Relaxed structures: MoN

In MoN, a fraction x of the Mo atoms was replaced by Nb. Every composition used one cell of 12 atoms with 6 of these sites, and the atoms and the lattice relaxed.

MoN (P63/mmc), relaxed in r2SCAN:
{"group": "P6_3/mmc", "cell": {"a": 2.846, "c": 5.677}, "sites": [["Mo", "2a", 0, 0, 0], ["N", "2d", "1/3", "2/3", 0.75]]}

MoN (P63/mmc), relaxed in HSE06:
{"group": "P6_3/mmc", "cell": {"a": 2.826, "c": 5.631}, "sites": [["Mo", "2a", 0, 0, 0], ["N", "2d", "1/3", "2/3", 0.75]]}

NbMo2N3 (P6322), relaxed in PBEsol:
{"group": "P6_322", "cell": {"a": 4.951, "c": 5.683}, "sites": [["Mo", "2b", 0, 0, 0.25], ["Mo", "2d", "1/3", "2/3", 0.75], ["N", "6g", 0, 0.3317, 0], ["Nb", "2c", "1/3", "2/3", 0.25]]}

NbMo2N3 (P6322), relaxed in HSE06:
{"group": "P6_322", "cell": {"a": 4.95, "c": 5.673}, "sites": [["Mo", "2b", 0, 0, 0.25], ["Mo", "2c", "1/3", "2/3", 0.25], ["N", "6g", 0, 0.3326, 0.5], ["Nb", "2d", "1/3", "2/3", 0.75]]}

NbMoN2 (P-31m), relaxed in PBEsol:
{"group": "P-31m", "cell": {"a": 4.973, "c": 5.709}, "sites": [["Mo", "1a", 0, 0, 0], ["Mo", "2d", "1/3", "2/3", 0.5], ["N", "6k", 0, 0.3344, 0.2514], ["Nb", "1b", 0, 0, 0.5], ["Nb", "2c", "1/3", "2/3", 0]]}

NbMoN2 (P-31m), relaxed in HSE06:
{"group": "P-31m", "cell": {"a": 4.973, "c": 5.702}, "sites": [["Mo", "1a", 0, 0, 0], ["Mo", "2d", "1/3", "2/3", 0.5], ["N", "6k", 0, 0.3358, 0.2506], ["Nb", "1b", 0, 0, 0.5], ["Nb", "2c", "1/3", "2/3", 0]]}

Nb5MoN6 (P-31m), relaxed in PBEsol:
{"group": "P-31m", "cell": {"a": 5.007, "c": 5.786}, "sites": [["Mo", "1a", 0, 0, 0], ["N", "6k", 0, 0.3319, 0.2481], ["Nb", "1b", 0, 0, 0.5], ["Nb", "2c", "1/3", "2/3", 0], ["Nb", "2d", "1/3", "2/3", 0.5]]}

Nb5MoN6 (P-31m), relaxed in HSE06:
{"group": "P-31m", "cell": {"a": 5.008, "c": 5.781}, "sites": [["Mo", "1a", 0, 0, 0], ["N", "6k", 0, 0.3328, 0.2481], ["Nb", "1b", 0, 0, 0.5], ["Nb", "2c", "1/3", "2/3", 0], ["Nb", "2d", "1/3", "2/3", 0.5]]}

NbN (P63/mmc), relaxed in r2SCAN:
{"group": "P6_3/mmc", "cell": {"a": 2.926, "c": 5.846}, "sites": [["N", "2c", "1/3", "2/3", 0.25], ["Nb", "2a", 0, 0, 0]]}

NbN (P63/mmc), relaxed in HSE06:
{"group": "P6_3/mmc", "cell": {"a": 2.906, "c": 5.811}, "sites": [["N", "2d", "1/3", "2/3", 0.75], ["Nb", "2a", 0, 0, 0]]}
